Crystal record: HgZn7S4Se4 (P3m1)

The starting structure is that of ZnS (P6_3mc), with 1/2 of the S replaced by Se and 1/8 of the Zn replaced by Hg in one ordered arrangement.

How was it computed?
We optimised the atoms and lattice with plane-wave r2SCAN in our DFT code, keeping the symmetry. We then ran the hybrid HSE06 (our DFT code) on the result. For comparison we relaxed it with PBEsol (our DFT code).

Computing times, on virtual CPUs of a shared AMD EPYC server
Method | k-points | One run
r2SCAN (our DFT code) | 8×8×1 | 99 s on 1 CPU
PBEsol (our DFT code) | 8×8×1 | 60 s on 1 CPU
r2SCAN+SOC (our DFT code) | 8×8×1 | 2.3 min on 2 CPUs
TASK (VASP) | 8×8×1 | not given
MN12-SX (VASP) | 5×5×1 | not given
HSE06 (our DFT code) | 5×5×1 | 99 s on 2 CPUs
One run is the wall time to compute the 16-atom cell from scratch, at fixed geometry with those k-points, plus any analysis of its bands, orbitals and charges, which differs between methods.

Spin-orbit coupling is left out of the properties listed below, though the crystal holds Hg. The formation energy's elemental references include the S8 molecule.

Where are the atoms?
The crystal is trigonal (P3m1). Its primitive cell in extended XYZ format, in Å:
16
Lattice="3.9365 0 0 -1.9683 3.4091 0 0 0 26.0529" pbc="T T T"
S 0 0 25.378
S 1.968 1.136 5.683
S 0 0 8.748
S 0 0 19.015
Zn 1.968 1.136 19.721
Zn 1.968 1.136 3.355
Zn 0 2.273 0.038
Zn 0 0 23.051
Zn 0 0 6.408
Zn 1.968 1.136 9.462
Zn 0 2.273 12.772
Se 0 2.273 15.207
Se 1.968 1.136 22.18
Se 1.968 1.136 11.913
Se 0 2.273 2.489
Hg 0 0 16.5

What does the calculation predict?
Property | Method and value
Band gap (eV) | r2SCAN gives 0.78, HSE06 gives 1.26, PBEsol gives 0.30
Formation energy (eV/atom) | r2SCAN gives −0.808, PBEsol gives −0.653
Volume per atom (Å³) | r2SCAN gives 21.85, PBEsol gives 21.45
Bulk modulus (GPa) | PBEsol gives 68
Harmonic-mean electron mass (m_e) | r2SCAN gives 0.146, PBEsol gives 0.087
Harmonic-mean hole mass (m_e) | r2SCAN gives 0.40, PBEsol gives 0.25

In r2SCAN the gap is direct; the valence edge is mainly Se p.

What is known of its stability?
At 0 K, r2SCAN finds a vibration that is very soft or unstable.